Relaxed structures: Ba2LaRhO6

Films of Ba2LaRhO6 with (110) faces were cut to different thicknesses. Each has the bulk's composition, and bare surfaces. The in-plane lattice was held at the bulk's, and all atoms relaxed.

The (110) surface of Ba2LaRhO6 (Fm-3m), 6.0 Å film, spin-polarized, relaxed in r2SCAN:
20
Lattice="6.0499 0 0 0 8.5558 0 0 0 18.7476" pbc="T T F"
O 1.54 0 6.974
O 4.511 0 6.974
La 3.025 4.278 7.599
Rh 3.025 0 8.041
O 3.025 2.029 7.991
O 3.025 6.526 7.991
Ba 0 1.87 8.132
Ba 0 6.686 8.132
O 1.398 4.278 9.078
O 4.652 4.278 9.078
O 1.627 0 9.669
O 4.423 0 9.669
Ba 3.025 2.408 10.616
Ba 3.025 6.148 10.616
Rh 0 4.278 10.706
O 0 2.249 10.757
O 0 6.307 10.757
La 0 0 11.149
O 1.486 4.278 11.773
O 4.564 4.278 11.773

The (110) surface of Ba2LaRhO6 (Fm-3m), 6.0 Å film, spin-polarized, relaxed in PBEsol:
20
Lattice="6.0046 0 0 0 8.4917 0 0 0 18.7476" pbc="T T F"
O 1.514 0 6.996
O 4.491 0 6.996
La 3.002 4.246 7.607
O 3.002 2.019 8.006
O 3.002 6.473 8.006
Rh 3.002 0 8.07
Ba 0 1.843 8.143
Ba 0 6.648 8.143
O 1.386 4.246 9.08
O 4.619 4.246 9.08
O 1.617 0 9.667
O 4.388 0 9.667
Ba 3.002 2.402 10.605
Ba 3.002 6.089 10.605
O 0 2.227 10.742
Rh 0 4.246 10.678
O 0 6.265 10.742
La 0 0 11.141
O 1.488 4.246 11.752
O 4.517 4.246 11.752

The (110) surface of Ba2LaRhO6 (Fm-3m), 9.0 Å film, spin-polarized, relaxed in r2SCAN:
30
Lattice="6.0499 0 0 0 8.5558 0 0 0 21.7499" pbc="T T F"
O 1.546 0 6.675
O 4.505 0 6.675
Rh 3.025 0 7.772
O 3.025 2.011 7.865
La 3.025 4.278 7.939
O 3.025 6.545 7.865
Ba 0 1.836 7.957
Ba 0 6.72 7.957
O 1.641 0 9.264
O 4.409 0 9.264
O 1.38 4.278 9.388
O 4.671 4.278 9.388
La 0 0 10.875
Ba 3.025 2.064 10.875
O 0 2.327 10.875
Rh 0 4.278 10.875
O 0 6.229 10.875
Ba 3.025 6.491 10.875
O 1.38 4.278 12.362
O 4.671 4.278 12.362
O 1.641 0 12.486
O 4.409 0 12.486
Ba 0 1.836 13.793
La 3.025 4.278 13.811
Ba 0 6.72 13.793
O 3.025 2.011 13.885
O 3.025 6.545 13.885
Rh 3.025 0 13.978
O 1.546 0 15.075
O 4.505 0 15.075

The (110) surface of Ba2LaRhO6 (Fm-3m), 9.0 Å film, spin-polarized, relaxed in PBEsol:
30
Lattice="6.0046 0 0 0 8.4917 0 0 0 21.7499" pbc="T T F"
O 1.513 0 6.709
O 4.492 0 6.709
Rh 3.002 0 7.802
O 3.002 1.996 7.893
O 3.002 6.495 7.893
Ba 0 1.807 7.974
La 3.002 4.246 7.96
Ba 0 6.684 7.974
O 1.629 0 9.281
O 4.376 0 9.281
O 1.368 4.246 9.403
O 4.637 4.246 9.403
La 0 0 10.875
Ba 3.002 2.052 10.875
O 0 2.303 10.875
Rh 0 4.246 10.875
O 0 6.189 10.875
Ba 3.002 6.439 10.875
O 1.368 4.246 12.347
O 4.637 4.246 12.347
O 1.629 0 12.469
O 4.376 0 12.469
Ba 0 1.807 13.776
La 3.002 4.246 13.79
Ba 0 6.684 13.776
Rh 3.002 0 13.948
O 3.002 1.996 13.856
O 3.002 6.495 13.856
O 1.513 0 15.041
O 4.492 0 15.041

The (110) surface of Ba2LaRhO6 (Fm-3m), 12.0 Å film, spin-polarized, relaxed in r2SCAN:
40
Lattice="6.0499 0 0 0 8.5558 0 0 0 24.7522" pbc="T T F"
O 1.57 0 6.752
O 4.481 0 6.752
La 3.025 4.278 7.745
Rh 3.025 0 7.873
O 3.025 2.005 7.938
O 3.025 6.551 7.938
Ba 0 1.832 8.035
Ba 0 6.724 8.035
O 1.376 4.278 9.171
O 4.674 4.278 9.171
O 1.633 0 9.38
O 4.417 0 9.38
O 0 2.337 10.708
Rh 0 4.278 10.669
O 0 6.219 10.708
Ba 3.025 2.101 10.754
Ba 3.025 6.455 10.754
La 0 0 11.098
O 1.39 4.278 12.064
O 4.66 4.278 12.064
O 1.635 0 12.689
O 4.415 0 12.689
La 3.025 4.278 13.654
O 3.025 1.941 14.045
Ba 0 2.177 13.998
Ba 0 6.378 13.998
O 3.025 6.615 14.045
Rh 3.025 0 14.083
O 1.392 4.278 15.372
O 4.658 4.278 15.372
O 1.649 0 15.581
O 4.401 0 15.581
Ba 3.025 2.446 16.717
Ba 3.025 6.11 16.717
O 0 2.273 16.814
O 0 6.283 16.814
Rh 0 4.278 16.879
La 0 0 17.008
O 1.456 4.278 18
O 4.595 4.278 18

The (110) surface of Ba2LaRhO6 (Fm-3m), 12.0 Å film, spin-polarized, relaxed in PBEsol:
40
Lattice="6.0046 0 0 0 8.4917 0 0 0 24.7522" pbc="T T F"
O 1.537 0 6.811
O 4.468 0 6.811
La 3.003 4.246 7.761
Rh 3.003 0 7.928
O 3.003 1.994 7.98
O 3.003 6.497 7.98
Ba 0 1.803 8.081
Ba 0 6.689 8.081
O 1.371 4.246 9.194
O 4.634 4.246 9.194
O 1.624 0 9.425
O 4.381 0 9.425
O 0 2.293 10.718
Rh 0 4.246 10.665
O 0 6.198 10.718
Ba 3.003 2.097 10.75
Ba 3.003 6.395 10.75
La 0 0 11.124
O 1.391 4.246 12.024
O 4.614 4.246 12.024
O 1.612 0 12.728
O 4.393 0 12.728
La 3.003 4.246 13.629
O 3.003 1.952 14.035
Ba 0 2.149 14.002
Ba 0 6.343 14.002
O 3.003 6.539 14.035
Rh 3.003 0 14.087
O 1.378 4.246 15.327
O 4.627 4.246 15.327
O 1.632 0 15.558
O 4.373 0 15.558
Ba 3.003 2.443 16.671
Ba 3.003 6.049 16.671
O 0 2.251 16.773
Rh 0 4.246 16.824
O 0 6.24 16.773
La 0 0 16.991
O 1.466 4.246 17.941
O 4.539 4.246 17.941
